Relaxed structures: W3Mo5

A uniaxial stress strained W3Mo5 along [100]. Positive strain is tensile. The atoms and the rest of the lattice relaxed, so that the only stress is the imposed one.

W3Mo5 (Cmm2), relaxed in PBEsol (Quantum ESPRESSO):
{"group": "Cmm2", "cell": {"a": 3.139, "b": 4.442, "c": 17.777}, "sites": [["Mo", "2a", 0, 0, 0.5001], ["Mo", "2a", 0, 0, 0.7504], ["Mo", "2a", 0, 0, 0.9992], ["Mo", "2b", 0, 0.5, 0.3756], ["Mo", "2b", 0, 0.5, 0.8748], ["W", "2a", 0, 0, 0.2504], ["W", "2b", 0, 0.5, 0.1244], ["W", "2b", 0, 0.5, 0.6252]]}

W3Mo5 (Cmm2), +1.2% uniaxial strain along [100], relaxed in r2SCAN (VASP):
{"group": "Cmm2", "cell": {"a": 3.198, "b": 4.463, "c": 17.813}, "sites": [["Mo", "2a", 0, 0, 0.5001], ["Mo", "2a", 0, 0, 0.7502], ["Mo", "2a", 0, 0, 0.9994], ["Mo", "2b", 0, 0.5, 0.3753], ["Mo", "2b", 0, 0.5, 0.8748], ["W", "2a", 0, 0, 0.2502], ["W", "2b", 0, 0.5, 0.1246], ["W", "2b", 0, 0.5, 0.6252]]}

W3Mo5 (Cmm2), +1.2% uniaxial strain along [100], relaxed in PBEsol (Quantum ESPRESSO):
{"group": "Cmm2", "cell": {"a": 3.177, "b": 4.426, "c": 17.718}, "sites": [["Mo", "2a", 0, 0, 0.5001], ["Mo", "2a", 0, 0, 0.7503], ["Mo", "2a", 0, 0, 0.9992], ["Mo", "2b", 0, 0.5, 0.3755], ["Mo", "2b", 0, 0.5, 0.8748], ["W", "2a", 0, 0, 0.2504], ["W", "2b", 0, 0.5, 0.1244], ["W", "2b", 0, 0.5, 0.6252]]}

W3Mo5 (Cmm2), +2.4% uniaxial strain along [100], relaxed in r2SCAN (VASP):
{"group": "Cmm2", "cell": {"a": 3.236, "b": 4.449, "c": 17.76}, "sites": [["Mo", "2a", 0, 0, 0.5002], ["Mo", "2a", 0, 0, 0.7502], ["Mo", "2a", 0, 0, 0.9995], ["Mo", "2b", 0, 0.5, 0.3753], ["Mo", "2b", 0, 0.5, 0.8749], ["W", "2a", 0, 0, 0.2502], ["W", "2b", 0, 0.5, 0.1247], ["W", "2b", 0, 0.5, 0.6252]]}

W3Mo5 (Cmm2), +2.4% uniaxial strain along [100], relaxed in PBEsol (Quantum ESPRESSO):
{"group": "Cmm2", "cell": {"a": 3.215, "b": 4.412, "c": 17.661}, "sites": [["Mo", "2a", 0, 0, 0.5001], ["Mo", "2a", 0, 0, 0.7503], ["Mo", "2a", 0, 0, 0.9992], ["Mo", "2b", 0, 0.5, 0.3755], ["Mo", "2b", 0, 0.5, 0.8748], ["W", "2a", 0, 0, 0.2503], ["W", "2b", 0, 0.5, 0.1245], ["W", "2b", 0, 0.5, 0.6252]]}

W3Mo5 (Cmm2), +3.6% uniaxial strain along [100], relaxed in r2SCAN (VASP):
{"group": "Cmm2", "cell": {"a": 3.274, "b": 4.435, "c": 17.711}, "sites": [["Mo", "2a", 0, 0, 0.5002], ["Mo", "2a", 0, 0, 0.7502], ["Mo", "2a", 0, 0, 0.9995], ["Mo", "2b", 0, 0.5, 0.3753], ["Mo", "2b", 0, 0.5, 0.8749], ["W", "2a", 0, 0, 0.2502], ["W", "2b", 0, 0.5, 0.1247], ["W", "2b", 0, 0.5, 0.6252]]}

W3Mo5 (Cmm2), +3.6% uniaxial strain along [100], relaxed in PBEsol (Quantum ESPRESSO):
{"group": "Cmm2", "cell": {"a": 3.252, "b": 4.398, "c": 17.606}, "sites": [["Mo", "2a", 0, 0, 0.5002], ["Mo", "2a", 0, 0, 0.7503], ["Mo", "2a", 0, 0, 0.9993], ["Mo", "2b", 0, 0.5, 0.3755], ["Mo", "2b", 0, 0.5, 0.8748], ["W", "2a", 0, 0, 0.2503], ["W", "2b", 0, 0.5, 0.1245], ["W", "2b", 0, 0.5, 0.6252]]}

W3Mo5 (Cmm2), +3.6% uniaxial strain along [100], other dimensions held, relaxed in r2SCAN (VASP):
{"group": "Cmm2", "cell": {"a": 3.274, "b": 4.478, "c": 17.874}, "sites": [["Mo", "2a", 0, 0, 0.5002], ["Mo", "2a", 0, 0, 0.7501], ["Mo", "2a", 0, 0, 0.9997], ["Mo", "2b", 0, 0.5, 0.3751], ["Mo", "2b", 0, 0.5, 0.8749], ["W", "2a", 0, 0, 0.2501], ["W", "2b", 0, 0.5, 0.1248], ["W", "2b", 0, 0.5, 0.6251]]}

W3Mo5 (Cmm2), +3.6% uniaxial strain along [100], other dimensions held, relaxed in PBEsol (Quantum ESPRESSO):
{"group": "Cmm2", "cell": {"a": 3.252, "b": 4.442, "c": 17.777}, "sites": [["Mo", "2a", 0, 0, 0.5002], ["Mo", "2a", 0, 0, 0.7502], ["Mo", "2a", 0, 0, 0.9994], ["Mo", "2b", 0, 0.5, 0.3754], ["Mo", "2b", 0, 0.5, 0.8748], ["W", "2a", 0, 0, 0.2503], ["W", "2b", 0, 0.5, 0.1246], ["W", "2b", 0, 0.5, 0.6252]]}
